CsTlK2I4 (P2/m)

CsTlK2I4 was modelled from CsRbK2Cl4 (P2/m) by replacing Cl by I, then replacing Rb by Tl.

How was it computed?
We optimised the atoms and lattice with plane-wave HSE06 in our DFT code, keeping the symmetry. For comparison we relaxed it with r2SCAN (our DFT code), the machine-learned potential SevenNet-l3i5 and r2SCAN+rVV10 (VASP).

Computing times, on virtual CPUs of a shared AMD EPYC server
Method | k-points | One run
HSE06 (our DFT code) | 3×5×3 | 2 min on 2 CPUs
r2SCAN (our DFT code) | 3×5×3 | 80 s on 1 CPU
r2SCAN+rVV10 (VASP) | 3×5×3 | not given
MS-PBEl (VASP) | 3×5×3 | not given
HISS (our DFT code) | 2×3×2 | 1.8 min on 1 CPU
SevenNet-l3i5 | n/a | under 1 s on 1 CPU
One run is the wall time to compute the 8-atom cell from scratch, at fixed geometry with those k-points, plus any analysis of its bands, orbitals and charges, which differs between methods. Semilocal runs correct the energies, forces and stresses of HISS (our DFT code) for a coarse k-mesh, and a single run's time leaves them out.

Spin-orbit coupling is left out of the properties listed below, though the crystal holds I and Tl. The formation energy's elemental references include the I2 molecule.

Where are the atoms?
The crystal is monoclinic (P2/m). Its primitive cell in fractional coordinates:
a, b, c = 8.945, 5.158, 8.977 Å; α, β, γ = 90°, 109.31°, 90°
I 0.2588 0 0.7425
I 0.7412 0 0.2575
I 0.2676 0.5 0.2661
I 0.7324 0.5 0.7339
K 0 0.5 0.5
K 0.5 0 0.5
Tl 0.5 0.5 0
Cs 0 0 0

Cs has 6 I at 3.77 to 3.78 Å; K has 6 I at 3.54 to 3.67 Å; Tl has 6 I at 3.65 Å.

What is known of its stability?
At 0 K, HSE06 finds no imaginary vibration at the zone centre, though PBEsol in our DFT code finds a vibration that is very soft or unstable.

What does the calculation predict?
Property | HSE06 | r2SCAN | SevenNet-l3i5 | r2SCAN+rVV10
Band gap (eV) | 4.25 | 3.86 | n/a | 3.79
Formation energy (eV/atom) | −1.478 | −1.592 | −1.403 | −1.646
Volume per atom (Å³) | 48.87 | 47.91 | 49.40 | 46.27
Bulk modulus (GPa) | n/a | n/a | 10 | n/a
Harmonic-mean electron mass (m_e) | n/a | 0.586 | n/a | 0.564
Shear modulus (GPa) | n/a | n/a | 3 | n/a

In HSE06 the gap is indirect. LDA in the program GPAW disagrees on the volume per atom, giving 42.27 Å³.